Tetragonal Pt3CoMnNi from first principles

Pt3CoMnNi was modelled from Fe3CoPdNi (P4mm; itself made from CoFe by substitution) by replacing Pd by Mn, then replacing Fe by Pt.

How was it computed?
Structure relaxed by PBEsol in the program VASP. Relaxed separately: the machine-learned potential PET-OMat-S.

Computing times, on virtual CPUs of a shared Intel Xeon server
Method | k-points | One run
PBEsol (VASP) | 14×14×5 | not given
r2SCAN (Quantum ESPRESSO) | 14×14×5 | 25 min on 16 CPUs
OFR2 (VASP) | 14×14×5 | not given
PET-OMat-S | n/a | under 1 s on 1 CPU
PBEsol+DMFT (w2dynamics) | 18×18×6 | not given
One run is the wall time to compute the 6-atom cell from scratch, at fixed geometry with those k-points, plus any analysis of its bands, orbitals and charges, which differs between methods. DMFT's k-points and times are for primitive cells, which can have fewer atoms, and one run covers its bands and all the iterations of its loop.

A machine-learned potential finds that this structure, once disturbed, distorts and gains at least 55 meV per atom. The formation energy's elemental references include antiferromagnetic fcc Mn. The anisotropy is the energy with the spins across an axis, as a mean over such directions, less that with them along it. Here that axis is the crystal's main axis of symmetry. It is the spin-orbit part alone, with no dipolar or shape energy, for a perfectly ordered crystal at 0 K, from the magnetic force theorem on a finer k-mesh than the one listed (in the first method, 21×21×8). In tests on 17 metals, PBEsol gave the measured sign for 16, but came within a factor of two for only 10. Bulk Pt3CoMnNi was computed with parallel spins. At its relaxed geometry under PBEsol, one antiparallel start ends about 40 meV per magnetic atom lower, so the moment, gap and stability given are not the ground state's.

What does the calculation predict?
Property | PBEsol | PET-OMat-S
Formation energy (eV/atom) | −0.061 | −0.124
Spin moment per atom (μB) | 0.85 | n/a
Volume per atom (Å³) | 13.28 | 13.94
Magnetocrystalline anisotropy (positive for an easy axis), in meV/atom | 0.038 | n/a

It has no band gap in PBEsol, and the states at the Fermi level are mainly Co d and Pt d. In GPAW, PBEsol gives a magnetocrystalline anisotropy (positive for an easy axis) of 0.067 meV/atom. r2SCAN in the program Quantum ESPRESSO disagrees on the spin moment per atom, giving 1.34 μB. OFR2 in the program VASP disagrees on the spin moment per atom, giving 1.21 μB. r2SCAN-L in the program VASP has no result, as it failed a test of convergence. Dynamical mean-field theory (PBEsol+DMFT in w2dynamics; U = 7.3 eV and J = 0.88 eV on Co d; U = 6 eV and J = 0.76 eV on Mn d; U = 8.5 eV and J = 0.93 eV on Ni d) describes the paramagnet at 600 K. Such results depend on U and J. The paramagnet is a metal whose carriers scatter off the localised d electrons of Mn, so no mass enhancement is given. It has unscreened d moments of up to 3.7 μB.

What is known of its stability?
At 0 K, PET-OMat-S finds it unstable against strain.

Where are the atoms?
data_Pt3CoMnNi
_symmetry_space_group_name_H-M 'P4mm'
_symmetry_Int_Tables_number 99
_cell_length_a 3.13
_cell_length_b 3.13
_cell_length_c 8.131
_cell_angle_alpha 90
_cell_angle_beta 90
_cell_angle_gamma 90
loop_
_atom_site_label
_atom_site_fract_x
_atom_site_fract_y
_atom_site_fract_z
Pt1 0 0 0.0031
Pt2 0 0 0.3327
Pt3 0 0 0.6623
Co1 0.5 0.5 0.1756
Ni1 0.5 0.5 0.4958
Mn1 0.5 0.5 0.8305